Relaxed structures: Fe3CoB4

In Fe3CoB4, every Co atom was replaced by Ni or Pt. Each began in the structure of Fe3CoB4, and the atoms and the lattice relaxed within its symmetry.

Fe3CoB4 (Pm), spin-polarized, relaxed in PBEsol (VASP):
{"group": "Pm", "cell": {"a": 3.934, "b": 2.965, "c": 5.272, "beta": 90.39}, "sites": [["B", "1a", 0.1236, 0, 0.04], ["B", "1a", 0.3741, 0, 0.5296], ["B", "1b", 0.6199, 0.5, 0.4628], ["B", "1b", 0.8823, 0.5, 0.968], ["Co", "1b", 0.1215, 0.5, 0.325], ["Fe", "1a", 0.6247, 0, 0.1755], ["Fe", "1a", 0.8761, 0, 0.6797], ["Fe", "1b", 0.3777, 0.5, 0.8193]]}

Fe3PtB4 (Pm), held on the lattice of Fe3CoB4, spin-polarized, relaxed in PBEsol (VASP):
{"group": "Pm", "cell": {"a": 3.934, "b": 2.965, "c": 5.272, "beta": 90.39}, "sites": [["B", "1a", 0.1243, 0, 0.0141], ["B", "1a", 0.394, 0, 0.5546], ["B", "1b", 0.6233, 0.5, 0.4827], ["B", "1b", 0.8697, 0.5, 0.9489], ["Fe", "1a", 0.6217, 0, 0.1636], ["Fe", "1a", 0.8732, 0, 0.6883], ["Fe", "1b", 0.377, 0.5, 0.823], ["Pt", "1b", 0.1168, 0.5, 0.3248]]}
